Relaxed structures: Co2FeAl

In Co2FeAl, one Co atom in 16 was replaced by Li or In. All runs used one cell of 32 atoms, in which the atoms and the lattice relaxed.

Li substituting for Co in Co2FeAl (Fm-3m), 1 in 16, spin-polarized, relaxed in PBEsol (VASP):
{"group": "F-43m", "cell": {"a": 11.258}, "sites": [["Al", "16e", 0.1248, 0.1248, 0.3752], ["Al", "16e", 0.1253, 0.1253, 0.8747], ["Co", "4b", 0, 0, 0.5], ["Co", "4c", 0.25, 0.25, 0.25], ["Co", "4d", 0.25, 0.25, 0.75], ["Co", "24f", 0, 0, 0.2502], ["Co", "24g", 0, 0.25, 0.25], ["Fe", "16e", 0.1249, 0.1249, 0.6249], ["Fe", "16e", 0.1255, 0.1255, 0.1255], ["Li", "4a", 0, 0, 0]]}

In substituting for Co in Co2FeAl (Fm-3m), 1 in 16, spin-polarized, relaxed in PBEsol (VASP):
{"group": "F-43m", "cell": {"a": 11.374}, "sites": [["Al", "16e", 0.1242, 0.1242, 0.3758], ["Al", "16e", 0.1323, 0.1323, 0.8677], ["Co", "4b", 0, 0, 0.5], ["Co", "4c", 0.25, 0.25, 0.25], ["Co", "4d", 0.25, 0.25, 0.75], ["Co", "24f", 0, 0, 0.2494], ["Co", "24g", 0.0006, 0.25, 0.25], ["Fe", "16e", 0.1238, 0.1238, 0.6238], ["Fe", "16e", 0.1302, 0.1302, 0.1302], ["In", "4a", 0, 0, 0]]}
